Tetragonal BaAg2Pb2 from first principles

BaAg2Pb2 was modelled from BaAg2Ge2 (I4/mmm) by replacing Ge by Pb.

How was it computed?
The geometry is from PBEsol (our DFT code, 420 eV cutoff) under symmetry constraints. Values from the hybrid HSE06 (our DFT code), the hybrid HSE12s+SOC (our DFT code) and the machine-learned potential PET-OMAD-S follow a separate relaxation.

Computing times, on virtual CPUs of a shared AMD EPYC server
Method | k-points | One run
PBEsol (our DFT code) | 8×8×8 | 34 s on 1 CPU
r2SCAN (our DFT code) | 8×8×8 | 29 s on 1 CPU
r2SCAN-L (VASP) | 8×8×8 | not given
HSE06 (our DFT code) | 7×7×7 | 38 s on 6 CPUs
HSE12s+SOC (our DFT code) | 7×7×7 | 2 min on 16 CPUs
RPA@r2SCAN (VASP) | n/a | not given
PET-OMAD-S | n/a | under 1 s on 1 CPU
One run is the wall time to compute the 5-atom cell from scratch, at fixed geometry with those k-points, plus any analysis of its bands, orbitals and charges, which differs between methods. The RPA's time for a cell covers about twenty starts of its program, on the primitive cell and several k-meshes, which count as one run.

A machine-learned potential finds that this structure, once disturbed, distorts and gains at least 24 meV per atom. HSE06 tends to make a metal's bands too wide and its moments too large, so a GGA is often nearer to measurement. HSE12s+SOC tends to make a metal's bands too wide and its moments too large, so a GGA is often nearer to measurement. HSE12s is a refit of the screened hybrid HSE06, with more exact exchange of half the range. The density of states is a broadened average over interpolated bands, and can be 20% or more from the value at the Fermi level itself.

What does the calculation predict?
Method | Formation energy (eV/atom) | Volume per atom (Å³) | Density of states at E_F (states/eV per atom) | Highest phonon at Γ (cm⁻¹)
PBEsol | −0.272 | 28.01 | 0.38 | 129
HSE06 | −0.319 | 29.32 | 0.34 | 120
HSE12s+SOC | n/a | 29.26 | 0.37 | 117
PET-OMAD-S | −0.251 | 28.19 | n/a | 128

It has no band gap in PBEsol. It has none in HSE06 or HSE12s+SOC either.

What is known of its stability?
At 0 K, PBEsol finds it unstable, with imaginary vibration at the zone centre (down to 30i cm⁻¹). The RPA's numerical error is about 5 meV per atom in a crystal with a clear gap and 15 in one without, or at times three times that, so it doesn't resolve smaller differences. In RPA@r2SCAN (VASP), at the PBEsol geometry and so with some strain energy, this crystal's formation energy from the elements is −0.278 eV/atom.

Where are the atoms?
data_BaAg2Pb2
_symmetry_space_group_name_H-M 'I4/mmm'
_symmetry_Int_Tables_number 139
_cell_length_a 4.879
_cell_length_b 4.879
_cell_length_c 11.765
_cell_angle_alpha 90
_cell_angle_beta 90
_cell_angle_gamma 90
loop_
_atom_site_label
_atom_site_fract_x
_atom_site_fract_y
_atom_site_fract_z
Pb1 0 0 0.3718
Ag1 0 0.5 0.25
Ba1 0 0 0